Crystal record: AuCd4 (I4/mmm)

AuCd4 was built from AuAg4 (Immm) by replacing Ag by Cd.

How was it computed?
The geometry is from r2SCAN (our DFT code, 500 eV cutoff) under symmetry constraints. Values from PBEsol (our DFT code), the machine-learned potential MACE-MPA-0 and SCAN+rVV10 (VASP) follow a separate relaxation.

Computing times, on virtual CPUs of a shared AMD EPYC server
Method | k-points | One run
r2SCAN (our DFT code) | 13×13×13 | 2.1 min on 2 CPUs
r2SCAN (VASP) | 13×13×13 | not given
PBEsol (our DFT code) | 13×13×13 | 96 s on 1 CPU
SCAN+rVV10 (VASP) | 13×13×13 | not given
r2SCAN+SOC (our DFT code) | 13×13×13 | 61 s on 6 CPUs
HSE06 (our DFT code) | 11×11×11 | 39 s on 16 CPUs
HISS (our DFT code) | 11×11×11 | 64 s on 16 CPUs
MACE-MPA-0 | n/a | under 1 s on 1 CPU
One run is the wall time to compute the 5-atom cell from scratch, at fixed geometry with those k-points, plus any analysis of its bands, orbitals and charges, which differs between methods.

The cell's proportions changed by 43% as it relaxed. SCAN+rVV10 is the meta-GGA SCAN with nonlocal correlation for dispersion forces. The density of states is a broadened average over interpolated bands, and can be 20% or more from the value at the Fermi level itself. A review of the runs doubts the volume per atom, density of states, highest phonon at Γ and formation energy from HSE06 (our DFT code) and HISS (our DFT code), as this method may have relaxed the cell to another structure than the given one.

Where are the atoms?
{"space_group": "I4/mmm (No. 139)", "abc_angstrom": [3.753, 3.753, 14.676], "angles": [90, 90, 90], "sites": [["Cd", "4e", 0, 0, 0.1974], ["Cd", "4e", 0, 0, 0.4033], ["Au", "2a", 0, 0, 0]]}

What does the calculation predict?
Formation energy (eV/atom): r2SCAN gives −0.077, PBEsol gives −0.065, MACE-MPA-0 gives −0.070, SCAN+rVV10 gives −0.092
Volume per atom (Å³): r2SCAN gives 20.68, PBEsol gives 19.89, MACE-MPA-0 gives 21.42, SCAN+rVV10 gives 19.84
Density of states at E_F (states/eV per atom): r2SCAN gives 0.28, PBEsol gives 0.28, SCAN+rVV10 gives 0.26
Highest phonon at Γ (cm⁻¹): r2SCAN gives 144, PBEsol gives 146, MACE-MPA-0 gives 140

It has no band gap in r2SCAN. It has none in HSE06 or HISS either. Local-orbital AM05 in the program SIESTA has no result, as it relaxes the crystal to another structure.

What is known of its stability?
At 0 K, r2SCAN finds no imaginary vibration at the zone centre, though MACE-MPA-0 finds almost no stiffness against one strain.